Relaxed structures: W3MoSi8

In W3MoSi8, one Mo atom in 4 was replaced by Ti or Fe. All runs used one cell of 48 atoms, in which the atoms and the lattice relaxed.

W3MoSi8 (P4/mmm), relaxed in PBEsol:
{"group": "P4/mmm", "cell": {"a": 3.2, "c": 15.632}, "sites": [["Mo", "1a", 0, 0, 0], ["Si", "2g", 0, 0, 0.1669], ["Si", "2g", 0, 0, 0.3326], ["Si", "2h", 0.5, 0.5, 0.0822], ["Si", "2h", 0.5, 0.5, 0.4172], ["W", "1b", 0, 0, 0.5], ["W", "2h", 0.5, 0.5, 0.2499]]}

W3MoSi8 (P4/mmm), relaxed in r2SCAN+rVV10:
{"group": "P4/mmm", "cell": {"a": 3.204, "c": 15.596}, "sites": [["Mo", "1a", 0, 0, 0], ["Si", "2g", 0, 0, 0.1673], ["Si", "2g", 0, 0, 0.3325], ["Si", "2h", 0.5, 0.5, 0.0822], ["Si", "2h", 0.5, 0.5, 0.4174], ["W", "1b", 0, 0, 0.5], ["W", "2h", 0.5, 0.5, 0.2501]]}

Ti substituting for Mo in W3MoSi8 (P4/mmm), 1 in 4, relaxed in r2SCAN:
{"group": "I4/mmm", "cell": {"a": 6.415, "c": 31.319}, "sites": [["Mo", "2b", 0, 0, 0.5], ["Mo", "4c", 0, 0.5, 0], ["Si", "4e", 0, 0, 0.0828], ["Si", "4e", 0, 0, 0.1661], ["Si", "4e", 0, 0, 0.3335], ["Si", "4e", 0, 0, 0.4167], ["Si", "8g", 0, 0.5, 0.0837], ["Si", "8g", 0, 0.5, 0.1664], ["Si", "16m", 0.2498, 0.2498, 0.0412], ["Si", "16m", 0.25, 0.25, 0.2914], ["Ti", "2a", 0, 0, 0], ["W", "4d", 0, 0.5, 0.25], ["W", "4e", 0, 0, 0.2499], ["W", "16m", 0.2495, 0.2495, 0.3746]]}

Ti substituting for Mo in W3MoSi8 (P4/mmm), 1 in 4, relaxed in PBEsol:
{"group": "I4/mmm", "cell": {"a": 6.396, "c": 31.353}, "sites": [["Mo", "2b", 0, 0, 0.5], ["Mo", "4c", 0, 0.5, 0], ["Si", "4e", 0, 0, 0.0827], ["Si", "4e", 0, 0, 0.1661], ["Si", "4e", 0, 0, 0.3335], ["Si", "4e", 0, 0, 0.4169], ["Si", "8g", 0, 0.5, 0.0835], ["Si", "8g", 0, 0.5, 0.1664], ["Si", "16m", 0.2495, 0.2495, 0.0411], ["Si", "16m", 0.25, 0.25, 0.2915], ["Ti", "2a", 0, 0, 0], ["W", "4d", 0, 0.5, 0.25], ["W", "4e", 0, 0, 0.2499], ["W", "16m", 0.2495, 0.2495, 0.3747]]}

Ti substituting for Mo in W3MoSi8 (P4/mmm), 1 in 4, relaxed in r2SCAN+rVV10:
{"group": "I4/mmm", "cell": {"a": 6.403, "c": 31.283}, "sites": [["Mo", "2b", 0, 0, 0.5], ["Mo", "4c", 0, 0.5, 0], ["Si", "4e", 0, 0, 0.0828], ["Si", "4e", 0, 0, 0.1661], ["Si", "4e", 0, 0, 0.3335], ["Si", "4e", 0, 0, 0.4167], ["Si", "8g", 0, 0.5, 0.0837], ["Si", "8g", 0, 0.5, 0.1664], ["Si", "16m", 0.2498, 0.2498, 0.0412], ["Si", "16m", 0.25, 0.25, 0.2914], ["Ti", "2a", 0, 0, 0], ["W", "4d", 0, 0.5, 0.25], ["W", "4e", 0, 0, 0.2499], ["W", "16m", 0.2496, 0.2496, 0.3746]]}

Fe substituting for Mo in W3MoSi8 (P4/mmm), 1 in 4, spin-polarized, relaxed in r2SCAN:
{"group": "I4/mmm", "cell": {"a": 6.412, "c": 31.139}, "sites": [["Fe", "2a", 0, 0, 0], ["Mo", "2b", 0, 0, 0.5], ["Mo", "4c", 0, 0.5, 0], ["Si", "4e", 0, 0, 0.0834], ["Si", "4e", 0, 0, 0.166], ["Si", "4e", 0, 0, 0.3341], ["Si", "4e", 0, 0, 0.4169], ["Si", "8g", 0, 0.5, 0.083], ["Si", "8g", 0, 0.5, 0.166], ["Si", "16m", 0.2469, 0.2469, 0.0405], ["Si", "16m", 0.2498, 0.2498, 0.2914], ["W", "4d", 0, 0.5, 0.25], ["W", "4e", 0, 0, 0.2498], ["W", "16m", 0.2494, 0.2494, 0.1246]]}

Fe substituting for Mo in W3MoSi8 (P4/mmm), 1 in 4, spin-polarized, relaxed in PBEsol:
{"group": "I4/mmm", "cell": {"a": 6.391, "c": 31.163}, "sites": [["Fe", "2a", 0, 0, 0], ["Mo", "2b", 0, 0, 0.5], ["Mo", "4c", 0, 0.5, 0], ["Si", "4e", 0, 0, 0.0828], ["Si", "4e", 0, 0, 0.1661], ["Si", "4e", 0, 0, 0.3341], ["Si", "4e", 0, 0, 0.4171], ["Si", "8g", 0, 0.5, 0.0829], ["Si", "8g", 0, 0.5, 0.1661], ["Si", "16m", 0.2471, 0.2471, 0.0405], ["Si", "16m", 0.2498, 0.2498, 0.2915], ["W", "4d", 0, 0.5, 0.25], ["W", "4e", 0, 0, 0.2499], ["W", "16m", 0.2492, 0.2492, 0.1244]]}

Fe substituting for Mo in W3MoSi8 (P4/mmm), 1 in 4, spin-polarized, relaxed in r2SCAN+rVV10:
{"group": "I4/mmm", "cell": {"a": 6.4, "c": 31.106}, "sites": [["Fe", "2a", 0, 0, 0], ["Mo", "2b", 0, 0, 0.5], ["Mo", "4c", 0, 0.5, 0], ["Si", "4e", 0, 0, 0.0833], ["Si", "4e", 0, 0, 0.166], ["Si", "4e", 0, 0, 0.3341], ["Si", "4e", 0, 0, 0.417], ["Si", "8g", 0, 0.5, 0.083], ["Si", "8g", 0, 0.5, 0.1661], ["Si", "16m", 0.2468, 0.2468, 0.0405], ["Si", "16m", 0.2498, 0.2498, 0.2914], ["W", "4d", 0, 0.5, 0.25], ["W", "4e", 0, 0, 0.2499], ["W", "16m", 0.2494, 0.2494, 0.1246]]}
